Relaxed structures: NiTi

Biaxial strain was applied to NiTi in the (010) plane. Positive strain is tensile. The atoms and the rest of the lattice relaxed, so that the only stress is the imposed one.

NiTi (P21/m), relaxed in PBE (our DFT code):
{"group": "P2_1/m", "cell": {"a": 2.927, "b": 4.018, "c": 4.922, "beta": 107.06}, "sites": [["Ni", "2e", 0.4158, 0.25, 0.3298], ["Ti", "2e", 0.1418, 0.25, 0.786]]}

NiTi (P21/m), relaxed in rev-vdW-DF2 (CP2K):
{"group": "P2_1/m", "cell": {"a": 2.936, "b": 3.961, "c": 4.896, "beta": 107.27}, "sites": [["Ni", "2e", 0.415, 0.25, 0.3278], ["Ti", "2e", 0.1416, 0.25, 0.7854]]}

NiTi (P21/m), -1.5% biaxial strain in the (010) plane, relaxed in PBE (our DFT code):
{"group": "P2_1/m", "cell": {"a": 2.883, "b": 4.086, "c": 4.849, "beta": 107.12}, "sites": [["Ni", "2e", 0.4159, 0.25, 0.3302], ["Ti", "2e", 0.1429, 0.25, 0.7875]]}

NiTi (P21/m), -1.5% biaxial strain in the (010) plane, relaxed in r2SCAN (our DFT code):
{"group": "P2_1/m", "cell": {"a": 2.855, "b": 4.045, "c": 4.827, "beta": 106.97}, "sites": [["Ni", "2e", 0.4159, 0.25, 0.3297], ["Ti", "2e", 0.1416, 0.25, 0.7858]]}

NiTi (P21/m), -3% biaxial strain in the (010) plane, relaxed in PBE (our DFT code):
{"group": "P2_1/m", "cell": {"a": 2.839, "b": 4.154, "c": 4.775, "beta": 107.12}, "sites": [["Ni", "2e", 0.4162, 0.25, 0.3307], ["Ti", "2e", 0.1438, 0.25, 0.7893]]}

NiTi (P21/m), -3% biaxial strain in the (010) plane, relaxed in r2SCAN (our DFT code):
{"group": "P2_1/m", "cell": {"a": 2.811, "b": 4.109, "c": 4.753, "beta": 106.97}, "sites": [["Ni", "2e", 0.4161, 0.25, 0.3299], ["Ti", "2e", 0.1423, 0.25, 0.7872]]}

NiTi (P21/m), -4.5% biaxial strain in the (010) plane, relaxed in PBE (our DFT code):
{"group": "P2_1/m", "cell": {"a": 2.795, "b": 4.224, "c": 4.701, "beta": 107.12}, "sites": [["Ni", "2e", 0.4165, 0.25, 0.3311], ["Ti", "2e", 0.1448, 0.25, 0.7913]]}

NiTi (P21/m), -4.5% biaxial strain in the (010) plane, other dimensions held, relaxed in PBE (our DFT code):
{"group": "P2_1/m", "cell": {"a": 2.795, "b": 4.019, "c": 4.701, "beta": 107.12}, "sites": [["Ni", "2e", 0.4156, 0.25, 0.3294], ["Ti", "2e", 0.1447, 0.25, 0.7912]]}
